Relaxed structures: Cd2SeTe

In Cd2SeTe, a fraction x of the Se atoms was replaced by S. Every composition used one cell of 8 atoms with 2 of these sites, and the atoms and the lattice relaxed.

Cd2SeTe (I-42d), relaxed in HSE06 (VASP):
{"group": "I-42d", "cell": {"a": 6.352, "c": 12.703}, "sites": [["Cd", "8d", 0.2287, 0.75, 0.625], ["Se", "4b", 0, 0, 0.5], ["Te", "4a", 0, 0, 0]]}

Cd4SeSTe2 (I-4), relaxed in PBEsol (VASP):
{"group": "I-4", "cell": {"a": 6.228, "c": 12.415}, "sites": [["Cd", "8g", 0.2213, 0.7425, 0.628], ["S", "2d", 0, 0.5, 0.75], ["Se", "2b", 0, 0, 0.5], ["Te", "2a", 0, 0, 0], ["Te", "2c", 0, 0.5, 0.25]]}

Cd2STe (I-42d), relaxed in HSE06 (VASP):
{"group": "I-42d", "cell": {"a": 6.227, "c": 12.396}, "sites": [["Cd", "8d", 0.2145, 0.75, 0.625], ["S", "4b", 0, 0, 0.5], ["Te", "4a", 0, 0, 0]]}

Cd2STe (I-42d), relaxed in PBEsol (VASP):
{"group": "I-42d", "cell": {"a": 6.165, "c": 12.262}, "sites": [["Cd", "8d", 0.2139, 0.75, 0.625], ["S", "4b", 0, 0, 0.5], ["Te", "4a", 0, 0, 0]]}
